Magnetic moments of Na2FeCr3O8 (C2/m)

The starting structure is that of Li2CoMn3O8 (P2/m), with Mn replaced by Cr, Co replaced by Fe, and Li replaced by Na.

VASP relaxed the atoms and the lattice in PBE+U, with PBE PAW potentials (O, Na_pv, Cr_pv, Fe_pv), a 520 eV cutoff, Gaussian smearing of 0.05 eV, U = 3.7 eV on Cr d, U = 5.3 eV on Fe d and 4×4×3 k-points along the computed cell's own vectors. r2SCAN was run once at that geometry, with no U, from the same starting spins. Its potential for Cr has the 3p shell in the core. The spins are collinear and spin–orbit coupling is left out, so no moment has an orbital part. An atom's moment is the part within a sphere round it, so the atoms' moments needn't add up to the cell's. In a test, such moments on V to Ni lay typically 0.2 to 0.4 μB from measured ordered moments. In a test, a search of spin orders like the one below ended with antiparallel spins for three in four known antiferromagnets, and with parallel ones for seven in eight ferromagnets.

Computing times, on virtual CPUs of a shared Intel Xeon server
Method | k-points | Work | Runs | Total CPU time
PBE+U (VASP) | 4×4×3 | 1 cell of 28 atoms, relaxed | 6 | 14 h
r2SCAN (VASP) | 4×4×3 | 1 cell of 28 atoms, fixed geometry | 1 | 2.2 h
A total includes any relaxation, mostly from another method's geometry, and further runs for band edges, spin states, other properties or references, whose cells and meshes can differ.

The PBE+U formation energy is against the pure elements, each relaxed by the same method but with no U on Cr or Fe. It includes the fitted corrections of Wang et al. (2021) that the Materials Project uses: −0.687 eV for each O, −1.999 eV for each Cr and −2.256 eV for each Fe. In a test on known compounds, such values lay typically 0.05 eV per atom from measured enthalpies, and over 0.18 in one case of ten. It doesn't show whether the crystal is stable against other compounds.

Net spin moment of the 28-atom cell: PBE+U gives 24.00 μB, r2SCAN gives 24.00 μB
Formation energy: PBE+U gives −2.016 eV/atom
Volume: PBE+U gives 11.63 Å³ per atom

In PBE+U the state given has parallel spins, and a gap at the computed k-points. Its spins started with sizes of 4 μB on Cr and 5 μB on Fe. The crystal was first relaxed from a start with parallel spins, and two other patterns of signs were then tried at that geometry. The first state is the one given. The nearest other had antiparallel spins that don't cancel, with a net moment of 4.00 μB for this cell, and lay 16 meV per atom of Cr or Fe above it. An order that wasn't tried may lie lower. The relaxation kept the symmetry of the atoms and their starting spins. Any distortions of under 0.02 Å were then averaged out. The crystal started in the space group P2/m and ended in C2/m.

The crystal is monoclinic, C2/m (No. 12), with a = 10.632 Å, b = 6.058 Å, c = 6.239 Å, β = 125.9°. These and the sites are of the conventional cell, and the computed one has 28 atoms.

Element | Site | Position | Spin moment in PBE+U (μB) | Spin moment in r2SCAN (μB)
O | 4i | 0.2345, 0, 0.6913 | −0.06 | −0.03
O | 4i | 0.2404, 0, 0.2872 | 0.02 | 0.05
O | 8j | 0.0261, 0.2139, 0.2748 | −0.01 | 0.02
Na | 4i | 0.3740, 0, 0.1225 | 0.00 | 0.00
Cr | 4f | 1/4, 1/4, 1/2 | 2.31 | 2.40
Cr | 2c | 0, 0, 1/2 | 2.99 | 2.84
Fe | 2a | 0, 0, 0 | 4.27 | 4.00